Crystal record: ZrMo3CN (Imm2)

This crystal was derived from TiMo3CN (Imm2; itself made from Mo2N by substitution) by replacing Ti by Zr.

Method
The geometry is from r2SCAN (our DFT code, 500 eV cutoff) under symmetry constraints. Values from PBEsol (our DFT code) follow a separate relaxation.

Computing times, on virtual CPUs of a shared AMD EPYC server
Method | k-points | One run
r2SCAN (our DFT code) | 13×13×13 | 2.5 min on 1 CPU
PBEsol (our DFT code) | 13×13×13 | 1.7 min on 1 CPU
MS-B86bl (VASP) | 13×13×13 | not given
SCAN (VASP) | 13×13×13 | not given
HSE06 (our DFT code) | 11×11×11 | 52 s on 12 CPUs
One run is the wall time to compute the 6-atom cell from scratch, at fixed geometry with those k-points, plus any analysis of its bands, orbitals and charges, which differs between methods.

The formation energy's elemental references include diamond-cubic C. The plasma energy is the unscreened one, from the bands' slopes on the Fermi surface, which was sampled on a fine grid of its own, and not on the k-mesh. It is not the plasmon's energy, which is shifted by transitions between bands. Among metals that have been measured, Drude fits to optical data mostly come within 10% of such values for simple and noble metals. They are up to about 40% lower for transition metals and their compounds, and lower still for strongly correlated ones. The mean over directions is a root mean square. The resistivity is only the part that phonons cause in a perfect, ordered crystal, by the Boltzmann equation with harmonic phonons and no thermal expansion. In tests, half of 74 compounds measured 1.1 to 2 times r2SCAN's value, or 1.2 to 2.1 times PBEsol's, in part from their defects. A quarter measured more, carbides often several times as much, and a few about a third less than was computed. The mean over directions is the inverse of the mean conductivity, and is near a polycrystal's value.

Structure
data_ZrMo3CN
_symmetry_space_group_name_H-M 'Imm2'
_symmetry_Int_Tables_number 44
_cell_length_a 4.319
_cell_length_b 4.385
_cell_length_c 8.193
_cell_angle_alpha 90
_cell_angle_beta 90
_cell_angle_gamma 90
loop_
_atom_site_label
_atom_site_fract_x
_atom_site_fract_y
_atom_site_fract_z
C1 0 0 0.4894
N1 0.5 0 0.2523
Zr1 0 0 0.7639
Mo1 0 0.5 0.4994
Mo2 0 0 0.2291
Mo3 0 0.5 0.0158

Stability
At 0 K, r2SCAN finds no imaginary vibration in a supercell of 384 atoms.

Properties
Property | Method and value
Formation energy (eV/atom) | r2SCAN gives −0.424, PBEsol gives −0.460
Volume per atom (Å³) | r2SCAN gives 12.93, PBEsol gives 12.70
Resistivity from phonons at 300 K (mean over directions), in μΩ cm | r2SCAN gives 43.8, PBEsol gives 38.6
Drude plasma energy (mean over directions), in eV | r2SCAN gives 4.00, PBEsol gives 3.95

It has no band gap in r2SCAN, and the states at the Fermi level are mainly Mo d. It has none in HSE06 either.